Crystal record: TaW2ReP4 (C2)

TaW2ReP4 was modelled from TaW2MoP4 (C2; itself made from MoP by substitution) by replacing Mo by Re.

How was it computed?
We optimised the atoms and lattice with plane-wave r2SCAN in our DFT code, keeping the symmetry. For comparison we relaxed it with PBEsol (our DFT code).

Computing times, on virtual CPUs of a shared AMD EPYC server
Method | k-points | One run
r2SCAN (our DFT code) | 9×9×6 | 2.5 min on 1 CPU
PBEsol (our DFT code) | 9×9×6 | 1.8 min on 1 CPU
MS-B86bl (VASP) | 9×9×6 | not given
revTPSS (VASP) | 9×9×6 | not given
HSE06 (our DFT code) | 7×7×5 | 2.4 min on 4 CPUs
HSE12s (our DFT code) | 7×7×5 | 2.8 min on 4 CPUs
One run is the wall time to compute the 8-atom cell from scratch, at fixed geometry with those k-points, plus any analysis of its bands, orbitals and charges, which differs between methods.

The formation energy's elemental references include orthorhombic P. The resistivity is only the part that phonons cause in a perfect, ordered crystal, by the Boltzmann equation with harmonic phonons and no thermal expansion. In tests, half of 74 compounds measured 1.1 to 2 times r2SCAN's value, or 1.2 to 2.1 times PBEsol's, in part from their defects. A quarter measured more, carbides often several times as much, and a few about a third less than was computed. Spin-orbit coupling is left out, and can matter with Re or Ta or W: in tests with Ta, W, Re, Ir and Pt, leaving it out put the resistivity 4 to 36% low. The mean over directions is the inverse of the mean conductivity, and is near a polycrystal's value.

What does the calculation predict?
Method | Formation energy (eV/atom) | Volume per atom (Å³) | Resistivity from phonons at 300 K (mean over directions), in μΩ cm | Bulk modulus (GPa)
r2SCAN | −0.515 | 14.62 | 22.0 | n/a
PBEsol | −0.566 | 14.40 | 20.2 | 250

It has no band gap in r2SCAN, and the states at the Fermi level are mainly W d and Re d. It has none in HSE06 or HSE12s either.

What is known of its stability?
At 0 K, r2SCAN finds no imaginary vibration in a supercell of 144 atoms, though the machine-learned potential SevenNet-0 finds it unstable against strain.

Where are the atoms?
The crystal is monoclinic (C2). Its primitive cell in extended XYZ format, in Å:
8
Lattice="3.5896 -2.8143 -0.0021 3.5896 2.8143 -0.0021 -2.9508 0 5.7898" pbc="T T T"
P 0.687 0.955 2.192
P 5 0.922 0.73
P -0.771 0.922 5.056
P 3.541 0.955 3.594
Re 2.114 -2.809 2.893
Ta 3.59 -2.811 -0.002
W 1.374 -0.006 4.321
W 2.854 -0.006 1.465